Relaxed structures: K3ZnH5

Biaxial strain was applied to K3ZnH5 in the (001) plane. Positive strain is tensile. The atoms and the rest of the lattice relaxed, so that the only stress is the imposed one.

K3ZnH5 (I4/mcm), relaxed in PBEsol (GPAW):
{"group": "I4/mcm", "cell": {"a": 7.347, "c": 10.992}, "sites": [["H", "4c", 0, 0, 0], ["H", "16l", 0.1271, 0.3729, 0.339], ["K", "4a", 0, 0, 0.25], ["K", "8h", 0.1784, 0.3216, 0], ["Zn", "4b", 0, 0.5, 0.25]]}

K3ZnH5 (I4/mcm), -1.5% biaxial strain in the (001) plane, relaxed in PBEsol (GPAW):
{"group": "I4/mcm", "cell": {"a": 7.237, "c": 11.098}, "sites": [["H", "4c", 0, 0, 0], ["H", "16l", 0.1286, 0.3714, 0.3385], ["K", "4a", 0, 0, 0.25], ["K", "8h", 0.1774, 0.3226, 0], ["Zn", "4b", 0, 0.5, 0.25]]}

K3ZnH5 (I4/mcm), -0.75% biaxial strain in the (001) plane, relaxed in PBEsol (GPAW):
{"group": "I4/mcm", "cell": {"a": 7.292, "c": 11.045}, "sites": [["H", "4c", 0, 0, 0], ["H", "16l", 0.1278, 0.3722, 0.3387], ["K", "4a", 0, 0, 0.25], ["K", "8h", 0.1779, 0.3221, 0], ["Zn", "4b", 0, 0.5, 0.25]]}

K3ZnH5 (I4/mcm), +0.75% biaxial strain in the (001) plane, relaxed in PBEsol (GPAW):
{"group": "I4/mcm", "cell": {"a": 7.403, "c": 10.94}, "sites": [["H", "4c", 0, 0, 0], ["H", "16l", 0.1263, 0.3737, 0.3392], ["K", "4a", 0, 0, 0.25], ["K", "8h", 0.1788, 0.3212, 0], ["Zn", "4b", 0, 0.5, 0.25]]}

K3ZnH5 (I4/mcm), +1.5% biaxial strain in the (001) plane, relaxed in PBEsol (GPAW):
{"group": "I4/mcm", "cell": {"a": 7.458, "c": 10.889}, "sites": [["H", "4c", 0, 0, 0], ["H", "16l", 0.1256, 0.3744, 0.3395], ["K", "4a", 0, 0, 0.25], ["K", "8h", 0.1792, 0.3208, 0], ["Zn", "4b", 0, 0.5, 0.25]]}

K3ZnH5 (I4/mcm), +1.5% biaxial strain in the (001) plane, other dimensions held, relaxed in PBEsol (GPAW):
{"group": "I4/mcm", "cell": {"a": 7.458, "c": 10.992}, "sites": [["H", "4c", 0, 0, 0], ["H", "16l", 0.1255, 0.3745, 0.339], ["K", "4a", 0, 0, 0.25], ["K", "8h", 0.1789, 0.3211, 0], ["Zn", "4b", 0, 0.5, 0.25]]}
